Monoclinic Mn3PtNi8 from first principles

This crystal was built from Fe3PtNi8 (C2/m; itself made from Ni3Fe by substitution) by replacing Fe by Mn.

The DFT code relaxed the cell in PBEsol, with the DFT code's soft PAW datasets, plane waves to 420 eV, Gaussian smearing of 0.1 eV. That geometry also served for r2SCAN. A copy was also relaxed with the machine-learned potential MACE-MPA-0.

Computing times, on virtual CPUs of a shared Intel Xeon (Granite Rapids) server
Method | k-points | One run
PBEsol | 7×7×5 | 1.9 min on 12 CPUs
r2SCAN | 7×7×5 | 3.3 min on 6 CPUs
MACE-MPA-0 | n/a | 1 s on 1 CPU
One run is the wall time to compute the 12-atom cell from scratch, at fixed geometry with those k-points, plus any analysis of its bands, orbitals and charges, which differs between methods.

The density of states is a broadened average over interpolated bands, and can be 20% or more from the value at the Fermi level itself. The formation energy's elemental references include antiferromagnetic fcc Mn. The spins were started parallel, and another order may lie lower.

The crystal is monoclinic (C2/m). Its primitive cell in fractional coordinates:
a, b, c = 5.033, 5.033, 6.152 Å; α, β, γ = 90.09°, 90.09°, 59.99°
Mn 0 0 0
Mn 0.3299 0.3299 0.6599
Mn 0.6701 0.6701 0.3401
Ni 0 0.5 0
Ni 0.8335 0.8335 0.6676
Ni 0.5 0 0
Ni 0.3308 0.8376 0.6615
Ni 0.1665 0.1665 0.3324
Ni 0.8376 0.3308 0.6615
Ni 0.6692 0.1624 0.3385
Ni 0.1624 0.6692 0.3385
Pt 0.5 0.5 0

Formation energy (eV/atom): PBEsol gives −0.117, MACE-MPA-0 gives −0.165
Spin moment per atom (μB): PBEsol gives 1.15, r2SCAN gives 1.34
Volume per atom (Å³): PBEsol gives 11.25, MACE-MPA-0 gives 11.94
Bulk modulus (GPa): MACE-MPA-0 gives 191
Density of states within 0.4 eV of E_F (states/eV per atom): PBEsol gives 0.99, r2SCAN gives 0.58

It has no band gap in PBEsol, and the states at the Fermi level are mainly Ni d and Mn d.

At 0 K, MACE-MPA-0 finds no imaginary vibration in a supercell of 48 atoms.